Orthorhombic SrCa3S4 from first principles

The starting structure is a calculated one from the Alexandria database (agm006017331).

VASP relaxed the cell in r2SCAN, with PBE PAW potentials (S, Ca_sv, Sr_sv), a 520 eV cutoff, Gaussian smearing of 0.02 eV. That geometry also served for the hybrid HSE06 (Quantum ESPRESSO).

Computing times, on virtual CPUs of a shared Intel Xeon server
Method | k-points | One run
r2SCAN (VASP) | 4×4×7 | not given
mBJ (VASP) | 4×4×7 | not given
HSE06 (Quantum ESPRESSO) | 2×2×4 | 3.4 min on 12 CPUs
M06 (VASP) | 2×2×4 | not given
One run is the wall time to compute the 8-atom cell from scratch, at fixed geometry with those k-points, plus any analysis of its bands, orbitals and charges, which differs between methods.

The formation energy's elemental references include the S8 molecule. A mobility here is the drift mobility that phonons alone allow, with no impurities, defects or alloy disorder; a Hall mobility can be 0.6 to 2 times that. It is from the Boltzmann equation at the r2SCAN geometry, with bands fitted to a separate HSE06 run and spin–orbit coupling added. The phonons and couplings are PBEsol's, as the program for them takes no meta-GGA. The phonons are adjusted to match the speeds of sound and zone-centre vibrations of r2SCAN (VASP), and PBEsol's permittivity is lowered by a rule tuned to measured ones. In tests with r2SCAN the mobility was 0.7 to 1.2 times the highest measured one for the purest crystals (Si, Ge, GaAs and InP). Across 33 crystals this ratio was typically 1.3, as it was with PBEsol, and between 0.8 and 5 in four cases out of five. A change of under about 10% can be numerical. For electrons, two kinds of valley lie so close in energy that HSE06's usual error could change the mobility greatly.

The crystal is orthorhombic (Cmmm). Its primitive cell in extended XYZ format, in Å:
8
Lattice="4.0987 -5.7946 0 4.0987 5.7946 0 0 0 4.097" pbc="T T T"
S 2.123 0 2.048
S 6.074 0 2.048
S 4.099 -2.846 0
S 4.099 2.846 0
Ca 4.099 0 0
Ca 2.049 2.897 2.048
Ca 2.049 -2.897 2.048
Sr 0 0 0

Band gap (eV): r2SCAN gives 2.81, HSE06 gives 3.38
Formation energy (eV/atom): r2SCAN gives −2.447
Volume per atom (Å³): r2SCAN gives 24.33
Electron mobility at 300 K (mean over directions), in cm²/(V s): r2SCAN gives 62.0

In r2SCAN the gap is nearly direct; the valence edge is mainly S p; the conduction edge is mainly Ca d and Sr d. M06 typically makes a semiconductor's gap 0.5 eV too wide. The hybrid M06 in the program VASP disagrees on the band gap, giving 4.35 eV. GLLB-SC in the program GPAW has no result, as it didn't converge within the allowed steps.

At 0 K, r2SCAN finds no imaginary vibration at the zone centre.